Relaxed structures: Ag3Cu3Sn2

Biaxial strain was applied to Ag3Cu3Sn2 in the (010) plane. Positive strain is tensile. Indices refer to the conventional cell of the ordered crystal (Amm2). On the hexagonal axes of the simpler crystal in which Cu and Ag aren't told apart, (010) is of the type {11-20}. The atoms and the rest of the lattice relaxed, so that the only stress is the imposed one.

Ag3Cu3Sn2 (Amm2), relaxed in PBE (VASP):
{"group": "Amm2", "cell": {"a": 4.529, "b": 5.894, "c": 10.325}, "sites": [["Ag", "2a", 0, 0, 0.8358], ["Ag", "4e", 0.5, 0.2472, 0.9265], ["Cu", "2b", 0.5, 0, 0.1556], ["Cu", "4d", 0, 0.2241, 0.0855], ["Sn", "2a", 0, 0, 0.3217], ["Sn", "2b", 0.5, 0, 0.663]]}

Ag3Cu3Sn2 (Amm2), -2% biaxial strain in the (010) plane, relaxed in PBE (VASP):
{"group": "Amm2", "cell": {"a": 4.438, "b": 6.074, "c": 10.121}, "sites": [["Ag", "2a", 0, 0, 0.8339], ["Ag", "4e", 0.5, 0.2445, 0.9251], ["Cu", "2b", 0.5, 0, 0.1565], ["Cu", "4d", 0, 0.219, 0.087], ["Sn", "2a", 0, 0, 0.3256], ["Sn", "2b", 0.5, 0, 0.6596]]}

Ag3Cu3Sn2 (Amm2), -1% biaxial strain in the (010) plane, relaxed in PBE (VASP):
{"group": "Amm2", "cell": {"a": 4.483, "b": 5.984, "c": 10.224}, "sites": [["Ag", "2a", 0, 0, 0.8347], ["Ag", "4e", 0.5, 0.2459, 0.9259], ["Cu", "2b", 0.5, 0, 0.1561], ["Cu", "4d", 0, 0.221, 0.0862], ["Sn", "2a", 0, 0, 0.3238], ["Sn", "2b", 0.5, 0, 0.6613]]}

Ag3Cu3Sn2 (Amm2), +1% biaxial strain in the (010) plane, relaxed in PBE (VASP):
{"group": "Amm2", "cell": {"a": 4.574, "b": 5.816, "c": 10.43}, "sites": [["Ag", "2a", 0, 0, 0.8372], ["Ag", "4e", 0.5, 0.2481, 0.927], ["Cu", "2b", 0.5, 0, 0.1549], ["Cu", "4d", 0, 0.227, 0.0849], ["Sn", "2a", 0, 0, 0.3199], ["Sn", "2b", 0.5, 0, 0.6642]]}

Ag3Cu3Sn2 (Amm2), +2% biaxial strain in the (010) plane, relaxed in PBE (VASP):
{"group": "Amm2", "cell": {"a": 4.619, "b": 5.754, "c": 10.534}, "sites": [["Ag", "2a", 0, 0, 0.8389], ["Ag", "4e", 0.5, 0.2487, 0.9273], ["Cu", "2b", 0.5, 0, 0.1539], ["Cu", "4d", 0, 0.2296, 0.0845], ["Sn", "2a", 0, 0, 0.3186], ["Sn", "2b", 0.5, 0, 0.6649]]}

Ag3Cu3Sn2 (Amm2), +2% biaxial strain in the (010) plane, other dimensions held, relaxed in PBE (VASP):
{"group": "Amm2", "cell": {"a": 4.619, "b": 5.894, "c": 10.534}, "sites": [["Ag", "2a", 0, 0, 0.8377], ["Ag", "4e", 0.5, 0.2479, 0.9273], ["Cu", "2b", 0.5, 0, 0.1533], ["Cu", "4d", 0, 0.2231, 0.0853], ["Sn", "2a", 0, 0, 0.3198], ["Sn", "2b", 0.5, 0, 0.664]]}
